Relaxed structures: LaGa2Ge2

In LaGa2Ge2, every Ga atom was replaced by Zn, In or Sn. Each began in the structure of LaGa2Ge2, and the atoms and the lattice relaxed within its symmetry.

LaGa2Ge2 (P-3m1), relaxed in optB88-vdW (VASP):
{"group": "P-3m1", "cell": {"a": 4.479, "c": 6.753}, "sites": [["Ga", "2d", "1/3", "2/3", 0.3471], ["Ge", "2d", "1/3", "2/3", 0.7303], ["La", "1a", 0, 0, 0]]}

LaGa2Ge2 (P-3m1), relaxed in BEEF-vdW (VASP):
{"group": "P-3m1", "cell": {"a": 4.487, "c": 6.797}, "sites": [["Ga", "2d", "1/3", "2/3", 0.3493], ["Ge", "2d", "1/3", "2/3", 0.7309], ["La", "1a", 0, 0, 0]]}

LaGa2Ge2 (P-3m1), relaxed in r2SCAN+SOC (our DFT code):
{"group": "P-3m1", "cell": {"a": 4.396, "c": 6.81}, "sites": [["Ga", "2d", "1/3", "2/3", 0.3509], ["Ge", "2d", "1/3", "2/3", 0.7245], ["La", "1a", 0, 0, 0]]}

LaGa2Ge2 (P-3m1), relaxed in HSE06 (our DFT code):
{"group": "P-3m1", "cell": {"a": 4.392, "c": 6.827}, "sites": [["Ga", "2d", "1/3", "2/3", 0.3507], ["Ge", "2d", "1/3", "2/3", 0.727], ["La", "1a", 0, 0, 0]]}

LaGa2Ge2 (P-3m1), relaxed in LDA (CP2K):
{"group": "P-3m1", "cell": {"a": 4.354, "c": 6.601}, "sites": [["Ga", "2d", "1/3", "2/3", 0.3378], ["Ge", "2d", "1/3", "2/3", 0.7181], ["La", "1a", 0, 0, 0]]}

LaZn2Ge2 (P-3m1), unstable to distortion according to a learned potential, relaxed in PBEsol (our DFT code):
{"group": "P-3m1", "cell": {"a": 4.222, "c": 6.9}, "sites": [["Ge", "2d", "1/3", "2/3", 0.7309], ["La", "1a", 0, 0, 0], ["Zn", "2d", "1/3", "2/3", 0.3569]]}

LaZn2Ge2 (P-3m1), unstable to distortion according to a learned potential, relaxed in optB88-vdW (VASP):
{"group": "P-3m1", "cell": {"a": 4.312, "c": 6.993}, "sites": [["Ge", "2d", "1/3", "2/3", 0.7331], ["La", "1a", 0, 0, 0], ["Zn", "2d", "1/3", "2/3", 0.3547]]}

LaZn2Ge2 (P-3m1), unstable to distortion according to a learned potential, relaxed in BEEF-vdW (VASP):
{"group": "P-3m1", "cell": {"a": 4.334, "c": 7.027}, "sites": [["Ge", "2d", "1/3", "2/3", 0.7338], ["La", "1a", 0, 0, 0], ["Zn", "2d", "1/3", "2/3", 0.3556]]}

LaZn2Ge2 (P-3m1), unstable to distortion according to a learned potential, relaxed in r2SCAN+SOC (our DFT code):
{"group": "P-3m1", "cell": {"a": 4.249, "c": 7.02}, "sites": [["Ge", "2d", "1/3", "2/3", 0.7297], ["La", "1a", 0, 0, 0], ["Zn", "2d", "1/3", "2/3", 0.362]]}

LaZn2Ge2 (P-3m1), unstable to distortion according to a learned potential, relaxed in HSE06 (our DFT code):
{"group": "P-3m1", "cell": {"a": 4.29, "c": 6.981}, "sites": [["Ge", "2d", "1/3", "2/3", 0.7336], ["La", "1a", 0, 0, 0], ["Zn", "2d", "1/3", "2/3", 0.3578]]}

LaZn2Ge2 (P-3m1), unstable to distortion according to a learned potential, relaxed in LDA (CP2K):
{"group": "P-3m1", "cell": {"a": 4.182, "c": 6.856}, "sites": [["Ge", "2d", "1/3", "2/3", 0.7277], ["La", "1a", 0, 0, 0], ["Zn", "2d", "1/3", "2/3", 0.3558]]}

LaIn2Ge2 (P-3m1), relaxed in PBEsol (our DFT code):
{"group": "P-3m1", "cell": {"a": 4.615, "c": 6.858}, "sites": [["Ge", "2d", "1/3", "2/3", 0.7554], ["In", "2d", "1/3", "2/3", 0.3488], ["La", "1a", 0, 0, 0]]}

LaIn2Ge2 (P-3m1), relaxed in optB88-vdW (VASP):
{"group": "P-3m1", "cell": {"a": 4.718, "c": 6.942}, "sites": [["Ge", "2d", "1/3", "2/3", 0.7588], ["In", "2d", "1/3", "2/3", 0.3502], ["La", "1a", 0, 0, 0]]}

LaIn2Ge2 (P-3m1), relaxed in BEEF-vdW (VASP):
{"group": "P-3m1", "cell": {"a": 4.741, "c": 6.985}, "sites": [["Ge", "2d", "1/3", "2/3", 0.7587], ["In", "2d", "1/3", "2/3", 0.351], ["La", "1a", 0, 0, 0]]}

LaIn2Ge2 (P-3m1), relaxed in r2SCAN+SOC (our DFT code):
{"group": "P-3m1", "cell": {"a": 4.642, "c": 6.999}, "sites": [["Ge", "2d", "1/3", "2/3", 0.75], ["In", "2d", "1/3", "2/3", 0.3519], ["La", "1a", 0, 0, 0]]}

LaIn2Ge2 (P-3m1), relaxed in HSE06 (our DFT code):
{"group": "P-3m1", "cell": {"a": 4.624, "c": 7.024}, "sites": [["Ge", "2d", "1/3", "2/3", 0.7509], ["In", "2d", "1/3", "2/3", 0.3514], ["La", "1a", 0, 0, 0]]}

LaIn2Ge2 (P-3m1), relaxed in LDA (CP2K):
{"group": "P-3m1", "cell": {"a": 4.57, "c": 6.843}, "sites": [["Ge", "2d", "1/3", "2/3", 0.7519], ["In", "2d", "1/3", "2/3", 0.3482], ["La", "1a", 0, 0, 0]]}

LaSn2Ge2 (P-3m1), relaxed in r2SCAN (our DFT code):
{"group": "P-3m1", "cell": {"a": 4.843, "c": 6.612}, "sites": [["Ge", "2d", "1/3", "2/3", 0.7458], ["La", "1a", 0, 0, 0], ["Sn", "2d", "1/3", "2/3", 0.3326]]}

LaSn2Ge2 (P-3m1), relaxed in optB88-vdW (VASP):
{"group": "P-3m1", "cell": {"a": 4.906, "c": 6.604}, "sites": [["Ge", "2d", "1/3", "2/3", 0.7557], ["La", "1a", 0, 0, 0], ["Sn", "2d", "1/3", "2/3", 0.3324]]}

LaSn2Ge2 (P-3m1), relaxed in BEEF-vdW (VASP):
{"group": "P-3m1", "cell": {"a": 4.922, "c": 6.647}, "sites": [["Ge", "2d", "1/3", "2/3", 0.7552], ["La", "1a", 0, 0, 0], ["Sn", "2d", "1/3", "2/3", 0.3336]]}

LaSn2Ge2 (P-3m1), relaxed in r2SCAN+SOC (our DFT code):
{"group": "P-3m1", "cell": {"a": 4.843, "c": 6.611}, "sites": [["Ge", "2d", "1/3", "2/3", 0.7456], ["La", "1a", 0, 0, 0], ["Sn", "2d", "1/3", "2/3", 0.3324]]}

LaSn2Ge2 (P-3m1), relaxed in HSE06 (our DFT code):
{"group": "P-3m1", "cell": {"a": 4.847, "c": 6.564}, "sites": [["Ge", "2d", "1/3", "2/3", 0.7482], ["La", "1a", 0, 0, 0], ["Sn", "2d", "1/3", "2/3", 0.3324]]}

LaSn2Ge2 (P-3m1), relaxed in LDA (CP2K):
{"group": "P-3m1", "cell": {"a": 4.764, "c": 6.454}, "sites": [["Ge", "2d", "1/3", "2/3", 0.748], ["La", "1a", 0, 0, 0], ["Sn", "2d", "1/3", "2/3", 0.3297]]}

LaSn2Ge2 (P-3m1), held on the lattice of LaGa2Ge2, relaxed in r2SCAN (our DFT code):
{"group": "P-3m1", "cell": {"a": 4.396, "c": 6.812}, "sites": [["Ge", "2d", "1/3", "2/3", 0.7529], ["La", "1a", 0, 0, 0], ["Sn", "2d", "1/3", "2/3", 0.3467]]}

LaSn2Ge2 (P-3m1), held on the lattice of LaGa2Ge2, relaxed in PBEsol (our DFT code):
{"group": "P-3m1", "cell": {"a": 4.378, "c": 6.681}, "sites": [["Ge", "2d", "1/3", "2/3", 0.7622], ["La", "1a", 0, 0, 0], ["Sn", "2d", "1/3", "2/3", 0.3468]]}

LaSn2Ge2 (P-3m1), held on the lattice of LaGa2Ge2, relaxed in optB88-vdW (VASP):
{"group": "P-3m1", "cell": {"a": 4.479, "c": 6.755}, "sites": [["Ge", "2d", "1/3", "2/3", 0.7648], ["La", "1a", 0, 0, 0], ["Sn", "2d", "1/3", "2/3", 0.3474]]}

LaSn2Ge2 (P-3m1), held on the lattice of LaGa2Ge2, relaxed in BEEF-vdW (VASP):
{"group": "P-3m1", "cell": {"a": 4.487, "c": 6.799}, "sites": [["Ge", "2d", "1/3", "2/3", 0.7635], ["La", "1a", 0, 0, 0], ["Sn", "2d", "1/3", "2/3", 0.3474]]}

LaSn2Ge2 (P-3m1), held on the lattice of LaGa2Ge2, relaxed in r2SCAN+SOC (our DFT code):
{"group": "P-3m1", "cell": {"a": 4.396, "c": 6.809}, "sites": [["Ge", "2d", "1/3", "2/3", 0.7527], ["La", "1a", 0, 0, 0], ["Sn", "2d", "1/3", "2/3", 0.3466]]}

LaSn2Ge2 (P-3m1), held on the lattice of LaGa2Ge2, relaxed in HSE06 (our DFT code):
{"group": "P-3m1", "cell": {"a": 4.392, "c": 6.826}, "sites": [["Ge", "2d", "1/3", "2/3", 0.7561], ["La", "1a", 0, 0, 0], ["Sn", "2d", "1/3", "2/3", 0.3477]]}

LaSn2Ge2 (P-3m1), held on the lattice of LaGa2Ge2, relaxed in LDA (CP2K):
{"group": "P-3m1", "cell": {"a": 4.353, "c": 6.605}, "sites": [["Ge", "2d", "1/3", "2/3", 0.7527], ["La", "1a", 0, 0, 0], ["Sn", "2d", "1/3", "2/3", 0.3438]]}
